Mo2Ti3Hf2N7 (R3m)

Mo2Ti3Hf2N7 was built from Cr2Ti3Hf2N7 (R3m; itself made from TiN by substitution) by replacing Cr by Mo.

How was it computed?
The DFT code relaxed the cell in r2SCAN, with the DFT code's soft PAW datasets, plane waves to 500 eV, Gaussian smearing of 0.1 eV. A copy was also relaxed with PBEsol and the machine-learned potential PET-OMat-S.

Computing times, on virtual CPUs of a shared Intel Xeon server
Method | k-points | One run
r2SCAN | 11×11×11 | 7.7 min on 4 CPUs
PBEsol | 11×11×11 | 3.6 min on 4 CPUs
r2SCAN+rVV10 | 11×11×11 | 2.7 min on 4 CPUs
PET-OMat-S | n/a | under 1 s on 1 CPU
One run is the wall time to compute the 14-atom cell from scratch, at fixed geometry with those k-points, plus any analysis of its bands, orbitals and charges, which differs between methods.

A machine-learned potential finds that this structure, once disturbed, distorts and gains at least 16 meV per atom. The density of states is a broadened average over interpolated bands, and can be 20% or more from the value at the Fermi level itself.

Where are the atoms?
The crystal is trigonal (R3m). Its primitive cell in POSCAR format:
Mo2Ti3Hf2N7
1.0
-1.5362 2.6608 0
1.5362 2.6608 0
-1.5362 -0.8869 -17.5698
N Ti Mo Hf
7 3 2 2
Direct
0.6391 0.7218 0.0827
0.9292 0.1416 0.2125
0.2135 0.573 0.3595
0.5022 0.9956 0.4935
0.7894 0.4213 0.6319
0.0717 0.8567 0.785
0.3554 0.2891 0.9337
0.2838 0.4323 0.1485
0.8579 0.2842 0.4263
0.1461 0.7078 0.5617
0.9966 0.0067 0.0101
0.5714 0.8573 0.2859
0.4309 0.1383 0.7074
0.7129 0.5743 0.8614

What is known of its stability?
At 0 K, PET-OMat-S finds it unstable, with imaginary vibration in a supercell of 56 atoms (down to 206i cm⁻¹).

What does the calculation predict?
Formation energy (eV/atom): r2SCAN gives −1.409, PBEsol gives −1.424, PET-OMat-S gives −1.316
Volume per atom (Å³): r2SCAN gives 10.26, PBEsol gives 10.05, PET-OMat-S gives 10.33
Bulk modulus (GPa): PET-OMat-S gives 266
Density of states within 0.4 eV of E_F (states/eV per atom): r2SCAN gives 0.46, PBEsol gives 0.46

It has no band gap in r2SCAN, and the states at the Fermi level are mainly Ti d and Mo d.